Relaxed structures: CoPt4Ni3Si4

In CoPt4Ni3Si4, every Co atom was replaced by V, Ru or Ir. Each began in the structure of CoPt4Ni3Si4, and the atoms and the lattice relaxed within its symmetry.

VPt4Ni3Si4 (Pm), relaxed in PBEsol (VASP):
{"group": "Pm", "cell": {"a": 5.911, "b": 3.678, "c": 7.088, "beta": 90.23}, "sites": [["Ni", "1a", 0.358, 0, 0.9376], ["Ni", "1b", 0.145, 0.5, 0.4292], ["Ni", "1b", 0.6391, 0.5, 0.0571], ["Pt", "1a", 0.4551, 0, 0.316], ["Pt", "1a", 0.8661, 0, 0.5636], ["Pt", "1b", 0.0278, 0.5, 0.853], ["Pt", "1b", 0.5216, 0.5, 0.6668], ["Si", "1a", 0.2561, 0, 0.6269], ["Si", "1a", 0.7406, 0, 0.8847], ["Si", "1b", 0.2625, 0.5, 0.1261], ["Si", "1b", 0.7558, 0.5, 0.3601], ["V", "1a", 0.9722, 0, 0.1791]]}

RuPt4Ni3Si4 (Pm), relaxed in PBEsol (VASP):
{"group": "Pm", "cell": {"a": 5.786, "b": 3.722, "c": 7.106, "beta": 91.47}, "sites": [["Ni", "1a", 0.3577, 0, 0.0597], ["Ni", "1b", 0.1524, 0.5, 0.5618], ["Ni", "1b", 0.6359, 0.5, 0.9439], ["Pt", "1a", 0.4589, 0, 0.6855], ["Pt", "1a", 0.8556, 0, 0.4356], ["Pt", "1b", 0.0401, 0.5, 0.1572], ["Pt", "1b", 0.5183, 0.5, 0.326], ["Ru", "1a", 0.9633, 0, 0.8299], ["Si", "1a", 0.2553, 0, 0.3722], ["Si", "1a", 0.7459, 0, 0.1121], ["Si", "1b", 0.2502, 0.5, 0.8706], ["Si", "1b", 0.7663, 0.5, 0.6455]]}

IrPt4Ni3Si4 (Pm), relaxed in PBEsol (VASP):
{"group": "Pm", "cell": {"a": 5.891, "b": 3.704, "c": 7.064, "beta": 91.92}, "sites": [["Ir", "1a", 0.9608, 0, 0.8378], ["Ni", "1a", 0.3584, 0, 0.0572], ["Ni", "1b", 0.1512, 0.5, 0.5633], ["Ni", "1b", 0.6332, 0.5, 0.942], ["Pt", "1a", 0.4637, 0, 0.6773], ["Pt", "1a", 0.8595, 0, 0.4339], ["Pt", "1b", 0.0446, 0.5, 0.1592], ["Pt", "1b", 0.5175, 0.5, 0.3308], ["Si", "1a", 0.2524, 0, 0.3687], ["Si", "1a", 0.7386, 0, 0.1149], ["Si", "1b", 0.2523, 0.5, 0.8696], ["Si", "1b", 0.7679, 0.5, 0.6451]]}
